Tetragonal TiRhPtIn from first principles

This crystal was derived from ScRhPtIn (I-4m2) by replacing Sc by Ti.

How was it computed?
We optimised the atoms and lattice with plane-wave r2SCAN in our DFT code, keeping the symmetry. For comparison we relaxed it with PBEsol (our DFT code).

Computing times, on virtual CPUs of a shared AMD EPYC server
Method | k-points | One run
r2SCAN (our DFT code) | 12×12×12 | 1.7 min on 1 CPU
PBEsol (our DFT code) | 12×12×12 | 58 s on 1 CPU
r2SCAN+SOC (our DFT code) | 12×12×12 | 2.7 min on 1 CPU
HSE06 (our DFT code) | 10×10×10 | 57 s on 6 CPUs
HSE12s (our DFT code) | 10×10×10 | 85 s on 6 CPUs
RPA@r2SCAN (VASP) | n/a | not given
One run is the wall time to compute the 4-atom cell from scratch, at fixed geometry with those k-points, plus any analysis of its bands, orbitals and charges, which differs between methods. The RPA's time for a cell covers about twenty starts of its program, on the primitive cell and several k-meshes, which count as one run.

The plasma energy is the unscreened one, from the bands' slopes on the Fermi surface, which was sampled on a fine grid of its own, and not on the k-mesh. It is not the plasmon's energy, which is shifted by transitions between bands. Among metals that have been measured, Drude fits to optical data mostly come within 10% of such values for simple and noble metals. They are up to about 40% lower for transition metals and their compounds, and lower still for strongly correlated ones. The mean over directions is a root mean square, and can be far from the value in any one direction: here the values in the basal plane and along c differ by a factor of up to 1.8. Spin-orbit coupling can matter with Pt: in tests on metals with 5d elements, it lowered the plasma energy by 5% typically and 17% at most. The resistivity is only the part that phonons cause in a perfect, ordered crystal, by the Boltzmann equation with harmonic phonons and no thermal expansion. In tests, half of 74 compounds measured 1.1 to 2 times r2SCAN's value, or 1.2 to 2.1 times PBEsol's, in part from their defects. A quarter measured more, carbides often several times as much, and a few about a third less than was computed. Spin-orbit coupling is left out, and can matter with Pt: in tests with Ta, W, Re, Ir and Pt, leaving it out put the resistivity 4 to 36% low. The mean over directions is the inverse of the mean conductivity, and is near a polycrystal's value.

What does the calculation predict?
Formation energy (eV/atom): r2SCAN gives −0.798, PBEsol gives −0.723
Volume per atom (Å³): r2SCAN gives 15.85, PBEsol gives 15.57
Resistivity from phonons at 300 K (mean over directions), in μΩ cm: r2SCAN gives 23.0, PBEsol gives 28.9
Drude plasma energy (mean over directions), in eV: r2SCAN gives 2.28, PBEsol gives 2.37

It has no band gap in r2SCAN, and the states at the Fermi level are mainly Ti d and Rh d. It has none in HSE06 or HSE12s either.

What is known of its stability?
At 0 K, r2SCAN finds no imaginary vibration in a supercell of 256 atoms. The RPA's numerical error is about 5 meV per atom in a crystal with a clear gap and 15 in one without, or at times three times that, so it doesn't resolve smaller differences. In RPA@r2SCAN (VASP), at the r2SCAN geometry, this crystal's formation energy from the elements is −0.770 eV/atom.

Where are the atoms?
The crystal is tetragonal (I-4m2). Its primitive cell in POSCAR format:
TiRhPtIn
1.0
-2.0567 2.0567 3.7476
2.0567 -2.0567 3.7476
2.0567 2.0567 -3.7476
Ti Rh In Pt
1 1 1 1
Direct
0 0 0
0.25 0.75 0.5
0.5 0.5 0
0.75 0.25 0.5